Relaxed structures: NbSn3S8

In NbSn3S8, one S atom in 24 (site 3 of 8) was replaced by Br, Sb or I. All runs used one cell of 36 atoms, in which the atoms and the lattice relaxed.

NbSn3S8 (P3m1), relaxed in r2SCAN+D3(BJ) (our DFT code):
{"group": "P3m1", "cell": {"a": 3.593, "c": 23.857}, "sites": [["Nb", "1a", 0, 0, 0.4365], ["S", "1a", 0, 0, 0.1285], ["S", "1a", 0, 0, 0.6227], ["S", "1b", "1/3", "2/3", 0.3766], ["S", "1b", "1/3", "2/3", 0.8756], ["S", "1c", "2/3", "1/3", 0.0001], ["S", "1c", "2/3", "1/3", 0.253], ["S", "1c", "2/3", "1/3", 0.4964], ["S", "1c", "2/3", "1/3", 0.7472], ["Sn", "1a", 0, 0, 0.9378], ["Sn", "1b", "1/3", "2/3", 0.1907], ["Sn", "1b", "1/3", "2/3", 0.6849]]}

NbSn3S8 (P3m1), relaxed in rVV10 (our DFT code):
{"group": "P3m1", "cell": {"a": 3.662, "c": 23.628}, "sites": [["Nb", "1a", 0, 0, 0.5634], ["S", "1a", 0, 0, 0.3786], ["S", "1a", 0, 0, 0.874], ["S", "1b", "1/3", "2/3", 0.2503], ["S", "1b", "1/3", "2/3", 0.5027], ["S", "1b", "1/3", "2/3", 0.7457], ["S", "1b", "1/3", "2/3", 0.998], ["S", "1c", "2/3", "1/3", 0.1263], ["S", "1c", "2/3", "1/3", 0.6242], ["Sn", "1a", 0, 0, 0.0623], ["Sn", "1c", "2/3", "1/3", 0.3145], ["Sn", "1c", "2/3", "1/3", 0.81]]}

NbSn3S8 (P3m1), relaxed in BEEF-vdW (VASP):
{"group": "P3m1", "cell": {"a": 3.642, "c": 25.6}, "sites": [["Nb", "1a", 0, 0, 0.4372], ["S", "1a", 0, 0, 0.132], ["S", "1a", 0, 0, 0.6258], ["S", "1b", "1/3", "2/3", 0.2494], ["S", "1b", "1/3", "2/3", 0.493], ["S", "1b", "1/3", "2/3", 0.7432], ["S", "1b", "1/3", "2/3", 0.9963], ["S", "1c", "2/3", "1/3", 0.3815], ["S", "1c", "2/3", "1/3", 0.8789], ["Sn", "1a", 0, 0, 0.9376], ["Sn", "1c", "2/3", "1/3", 0.1907], ["Sn", "1c", "2/3", "1/3", 0.6845]]}

NbSn3S8 (P3m1), relaxed in HSE06+D3(BJ) (our DFT code):
{"group": "P3m1", "cell": {"a": 3.546, "c": 23.053}, "sites": [["Nb", "1a", 0, 0, 0.5637], ["S", "1a", 0, 0, 0.3792], ["S", "1a", 0, 0, 0.8733], ["S", "1b", "1/3", "2/3", 0.1263], ["S", "1b", "1/3", "2/3", 0.6259], ["S", "1c", "2/3", "1/3", 0.2509], ["S", "1c", "2/3", "1/3", 0.5015], ["S", "1c", "2/3", "1/3", 0.7449], ["S", "1c", "2/3", "1/3", 0.9979], ["Sn", "1a", 0, 0, 0.0622], ["Sn", "1b", "1/3", "2/3", 0.3151], ["Sn", "1b", "1/3", "2/3", 0.8091]]}

Br substituting for S (site 3 of 8) in NbSn3S8 (P3m1), 1 in 24, relaxed in r2SCAN+D3(BJ) (our DFT code):
{"group": "P31m", "cell": {"a": 6.253, "c": 23.949}, "sites": [["Br", "1a", 0, 0, 0.0096], ["Nb", "3c", 0, 0.6827, 0.4371], ["S", "1a", 0, 0, 0.2551], ["S", "1a", 0, 0, 0.4987], ["S", "1a", 0, 0, 0.7448], ["S", "2b", "1/3", "2/3", 0.2552], ["S", "2b", "1/3", "2/3", 0.495], ["S", "2b", "1/3", "2/3", 0.745], ["S", "2b", "1/3", "2/3", 0.9985], ["S", "3c", 0, 0.3241, 0.8731], ["S", "3c", 0, 0.3355, 0.378], ["S", "3c", 0, 0.6659, 0.1316], ["S", "3c", 0, 0.6665, 0.6214], ["Sn", "3c", 0, 0.3333, 0.6829], ["Sn", "3c", 0, 0.3333, 0.1936], ["Sn", "3c", 0, 0.651, 0.9337]]}

Br substituting for S (site 3 of 8) in NbSn3S8 (P3m1), 1 in 24, relaxed in rVV10 (our DFT code):
{"group": "P31m", "cell": {"a": 6.367, "c": 23.786}, "sites": [["Br", "1a", 0, 0, 0.0121], ["Nb", "3c", 0, 0.6677, 0.4371], ["S", "1a", 0, 0, 0.2564], ["S", "1a", 0, 0, 0.4974], ["S", "1a", 0, 0, 0.7471], ["S", "2b", "1/3", "2/3", 0.0004], ["S", "2b", "1/3", "2/3", 0.2566], ["S", "2b", "1/3", "2/3", 0.4971], ["S", "2b", "1/3", "2/3", 0.7474], ["S", "3c", 0, 0.3241, 0.871], ["S", "3c", 0, 0.3335, 0.377], ["S", "3c", 0, 0.6653, 0.1294], ["S", "3c", 0, 0.6665, 0.6201], ["Sn", "3c", 0, 0.3334, 0.1931], ["Sn", "3c", 0, 0.3334, 0.6834], ["Sn", "3c", 0, 0.6507, 0.9335]]}

Br substituting for S (site 3 of 8) in NbSn3S8 (P3m1), 1 in 24, relaxed in BEEF-vdW (VASP):
{"group": "P31m", "cell": {"a": 6.347, "c": 25.689}, "sites": [["Br", "1a", 0, 0, 0.0068], ["Nb", "3c", 0, 0.6891, 0.4376], ["S", "1a", 0, 0, 0.2517], ["S", "1a", 0, 0, 0.4961], ["S", "1a", 0, 0, 0.741], ["S", "2b", "1/3", "2/3", 0.2517], ["S", "2b", "1/3", "2/3", 0.4907], ["S", "2b", "1/3", "2/3", 0.741], ["S", "2b", "1/3", "2/3", 0.9946], ["S", "3c", 0, 0.3243, 0.8762], ["S", "3c", 0, 0.3353, 0.3827], ["S", "3c", 0, 0.6662, 0.1353], ["S", "3c", 0, 0.6665, 0.6246], ["Sn", "3c", 0, 0.3333, 0.6826], ["Sn", "3c", 0, 0.3333, 0.1936], ["Sn", "3c", 0, 0.6503, 0.9335]]}

Br substituting for S (site 3 of 8) in NbSn3S8 (P3m1), 1 in 24, relaxed in HSE06+D3(BJ) (our DFT code):
{"group": "P31m", "cell": {"a": 6.163, "c": 23.188}, "sites": [["Br", "1a", 0, 0, 0.0112], ["Nb", "3c", 0, 0.6616, 0.4371], ["S", "1a", 0, 0, 0.2571], ["S", "1a", 0, 0, 0.4978], ["S", "1a", 0, 0, 0.7467], ["S", "2b", "1/3", "2/3", 0.0004], ["S", "2b", "1/3", "2/3", 0.2572], ["S", "2b", "1/3", "2/3", 0.4991], ["S", "2b", "1/3", "2/3", 0.747], ["S", "3c", 0, 0.3241, 0.8712], ["S", "3c", 0, 0.3322, 0.3753], ["S", "3c", 0, 0.6655, 0.1299], ["S", "3c", 0, 0.6666, 0.6195], ["Sn", "3c", 0, 0.3333, 0.1939], ["Sn", "3c", 0, 0.3335, 0.6828], ["Sn", "3c", 0, 0.6513, 0.9336]]}

Sb substituting for S (site 3 of 8) in NbSn3S8 (P3m1), 1 in 24, relaxed in r2SCAN+D3(BJ) (our DFT code):
{"group": "P31m", "cell": {"a": 6.242, "c": 24.151}, "sites": [["Nb", "3c", 0, 0.6787, 0.4379], ["S", "1a", 0, 0, 0.2566], ["S", "1a", 0, 0, 0.4984], ["S", "1a", 0, 0, 0.744], ["S", "2b", "1/3", "2/3", 0.2569], ["S", "2b", "1/3", "2/3", 0.4958], ["S", "2b", "1/3", "2/3", 0.7437], ["S", "2b", "1/3", "2/3", 0.9958], ["S", "3c", 0, 0.335, 0.3791], ["S", "3c", 0, 0.3396, 0.8696], ["S", "3c", 0, 0.665, 0.1339], ["S", "3c", 0, 0.6668, 0.6211], ["Sb", "1a", 0, 0, 0.0133], ["Sn", "3c", 0, 0.3333, 0.6826], ["Sn", "3c", 0, 0.3335, 0.1955], ["Sn", "3c", 0, 0.6661, 0.9315]]}

Sb substituting for S (site 3 of 8) in NbSn3S8 (P3m1), 1 in 24, relaxed in rVV10 (our DFT code):
{"group": "P31m", "cell": {"a": 6.367, "c": 23.829}, "sites": [["Nb", "3c", 0, 0.6837, 0.4372], ["S", "1a", 0, 0, 0.2568], ["S", "1a", 0, 0, 0.4997], ["S", "1a", 0, 0, 0.7471], ["S", "2b", "1/3", "2/3", 0.2574], ["S", "2b", "1/3", "2/3", 0.4955], ["S", "2b", "1/3", "2/3", 0.7468], ["S", "2b", "1/3", "2/3", 0.9998], ["S", "3c", 0, 0.3349, 0.3775], ["S", "3c", 0, 0.3399, 0.8687], ["S", "3c", 0, 0.6645, 0.1298], ["S", "3c", 0, 0.6669, 0.62], ["Sb", "1a", 0, 0, 0.0181], ["Sn", "3c", 0, 0.3332, 0.6835], ["Sn", "3c", 0, 0.3335, 0.1938], ["Sn", "3c", 0, 0.6648, 0.9326]]}

Sb substituting for S (site 3 of 8) in NbSn3S8 (P3m1), 1 in 24, relaxed in BEEF-vdW (VASP):
{"group": "P31m", "cell": {"a": 6.329, "c": 25.872}, "sites": [["Nb", "3c", 0, 0.6848, 0.4375], ["S", "1a", 0, 0, 0.2523], ["S", "1a", 0, 0, 0.495], ["S", "1a", 0, 0, 0.7403], ["S", "2b", "1/3", "2/3", 0.2525], ["S", "2b", "1/3", "2/3", 0.4908], ["S", "2b", "1/3", "2/3", 0.7402], ["S", "2b", "1/3", "2/3", 0.9941], ["S", "3c", 0, 0.3349, 0.3827], ["S", "3c", 0, 0.3403, 0.8744], ["S", "3c", 0, 0.6659, 0.1365], ["S", "3c", 0, 0.6668, 0.6244], ["Sb", "1a", 0, 0, 0.0111], ["Sn", "3c", 0, 0.3333, 0.6824], ["Sn", "3c", 0, 0.3333, 0.1945], ["Sn", "3c", 0, 0.6659, 0.9329]]}

Sb substituting for S (site 3 of 8) in NbSn3S8 (P3m1), 1 in 24, relaxed in HSE06+D3(BJ) (our DFT code):
{"group": "P31m", "cell": {"a": 6.161, "c": 23.286}, "sites": [["Nb", "3c", 0, 0.6836, 0.437], ["S", "1a", 0, 0, 0.2582], ["S", "1a", 0, 0, 0.5008], ["S", "1a", 0, 0, 0.7462], ["S", "2b", "1/3", "2/3", 0.2588], ["S", "2b", "1/3", "2/3", 0.4967], ["S", "2b", "1/3", "2/3", 0.7459], ["S", "2b", "1/3", "2/3", 0.9989], ["S", "3c", 0, 0.3372, 0.3762], ["S", "3c", 0, 0.3397, 0.8683], ["S", "3c", 0, 0.6642, 0.1315], ["S", "3c", 0, 0.6667, 0.6192], ["Sb", "1a", 0, 0, 0.0168], ["Sn", "3c", 0, 0.3332, 0.6827], ["Sn", "3c", 0, 0.3335, 0.1952], ["Sn", "3c", 0, 0.6666, 0.9322]]}

I substituting for S (site 3 of 8) in NbSn3S8 (P3m1), 1 in 24, relaxed in r2SCAN+D3(BJ) (our DFT code):
{"group": "P31m", "cell": {"a": 6.267, "c": 24.229}, "sites": [["I", "1a", 0, 0, 0.014], ["Nb", "3c", 0, 0.6844, 0.4384], ["S", "1a", 0, 0, 0.2588], ["S", "1a", 0, 0, 0.4993], ["S", "1a", 0, 0, 0.7421], ["S", "2b", "1/3", "2/3", 0.259], ["S", "2b", "1/3", "2/3", 0.4952], ["S", "2b", "1/3", "2/3", 0.7422], ["S", "2b", "1/3", "2/3", 0.9923], ["S", "3c", 0, 0.3252, 0.8689], ["S", "3c", 0, 0.3358, 0.3801], ["S", "3c", 0, 0.6651, 0.137], ["S", "3c", 0, 0.6665, 0.6203], ["Sn", "3c", 0, 0.3333, 0.681], ["Sn", "3c", 0, 0.3333, 0.1983], ["Sn", "3c", 0, 0.6514, 0.9288]]}

I substituting for S (site 3 of 8) in NbSn3S8 (P3m1), 1 in 24, relaxed in rVV10 (our DFT code):
{"group": "P31m", "cell": {"a": 6.388, "c": 24.014}, "sites": [["I", "1a", 0, 0, 0.0165], ["Nb", "3c", 0, 0.688, 0.4384], ["S", "1a", 0, 0, 0.2603], ["S", "1a", 0, 0, 0.5011], ["S", "1a", 0, 0, 0.7443], ["S", "2b", "1/3", "2/3", 0.2607], ["S", "2b", "1/3", "2/3", 0.4955], ["S", "2b", "1/3", "2/3", 0.7445], ["S", "2b", "1/3", "2/3", 0.9941], ["S", "3c", 0, 0.3252, 0.8666], ["S", "3c", 0, 0.3353, 0.3795], ["S", "3c", 0, 0.664, 0.1349], ["S", "3c", 0, 0.6663, 0.6188], ["Sn", "3c", 0, 0.3332, 0.6814], ["Sn", "3c", 0, 0.3334, 0.1979], ["Sn", "3c", 0, 0.6509, 0.9285]]}

I substituting for S (site 3 of 8) in NbSn3S8 (P3m1), 1 in 24, relaxed in BEEF-vdW (VASP):
{"group": "P31m", "cell": {"a": 6.36, "c": 25.935}, "sites": [["I", "1a", 0, 0, 0.0119], ["Nb", "3c", 0, 0.6908, 0.4387], ["S", "1a", 0, 0, 0.2543], ["S", "1a", 0, 0, 0.4969], ["S", "1a", 0, 0, 0.7389], ["S", "2b", "1/3", "2/3", 0.2544], ["S", "2b", "1/3", "2/3", 0.4909], ["S", "2b", "1/3", "2/3", 0.739], ["S", "2b", "1/3", "2/3", 0.9895], ["S", "3c", 0, 0.3255, 0.8728], ["S", "3c", 0, 0.3354, 0.3845], ["S", "3c", 0, 0.6657, 0.1392], ["S", "3c", 0, 0.6665, 0.6238], ["Sn", "3c", 0, 0.3333, 0.6812], ["Sn", "3c", 0, 0.3333, 0.197], ["Sn", "3c", 0, 0.651, 0.9296]]}

I substituting for S (site 3 of 8) in NbSn3S8 (P3m1), 1 in 24, relaxed in HSE06+D3(BJ) (our DFT code):
{"group": "P31m", "cell": {"a": 6.193, "c": 23.321}, "sites": [["I", "1a", 0, 0, 0.016], ["Nb", "3c", 0, 0.691, 0.4377], ["S", "1a", 0, 0, 0.2608], ["S", "1a", 0, 0, 0.5025], ["S", "1a", 0, 0, 0.7442], ["S", "2b", "1/3", "2/3", 0.261], ["S", "2b", "1/3", "2/3", 0.4962], ["S", "2b", "1/3", "2/3", 0.7444], ["S", "2b", "1/3", "2/3", 0.9951], ["S", "3c", 0, 0.325, 0.8673], ["S", "3c", 0, 0.3388, 0.3777], ["S", "3c", 0, 0.6643, 0.1349], ["S", "3c", 0, 0.6662, 0.6183], ["Sn", "3c", 0, 0.3332, 0.1984], ["Sn", "3c", 0, 0.3333, 0.6809], ["Sn", "3c", 0, 0.6513, 0.9292]]}
